Relaxed structures: RuSn2

The amount of As in RuSn2 was varied, by putting it in place of one Sn atom in cells of 24 and 6 atoms. In each cell the atoms and the lattice relaxed.

As substituting for Sn in RuSn2 (I4/mcm), 6.25% As, relaxed in PBEsol (GPAW):
{"group": "Imm2", "cell": {"a": 8.878, "b": 11.421, "c": 8.965}, "sites": [["As", "2b", 0, 0.5, 0.159], ["Ru", "8e", 0.2379, 0.378, 0.2453], ["Ru", "8e", 0.2464, 0.3747, 0.7529], ["Sn", "2a", 0, 0, 0.1644], ["Sn", "2a", 0, 0, 0.8343], ["Sn", "2b", 0, 0.5, 0.846], ["Sn", "4c", 0.1609, 0.5, 0.5017], ["Sn", "4c", 0.1647, 0, 0.4992], ["Sn", "4d", 0, 0.2462, 0.6643], ["Sn", "4d", 0, 0.2472, 0.3386], ["Sn", "8e", 0.1634, 0.2457, 0.999]]}

As substituting for Sn in RuSn2 (I4/mcm), 25% As, relaxed in PBEsol (GPAW):
6
Lattice="-3.0403 3.0403 2.8459 3.0403 -3.0403 2.8459 3.1681 3.1681 -2.8459" pbc="T T T"
Ru 3.148 3.148 -1.423
Sn 2.103 1.053 0
As 1.097 4.138 0
Ru 3.148 3.148 1.423
Sn 2.123 -0.917 2.846
Sn 1.053 2.103 2.846
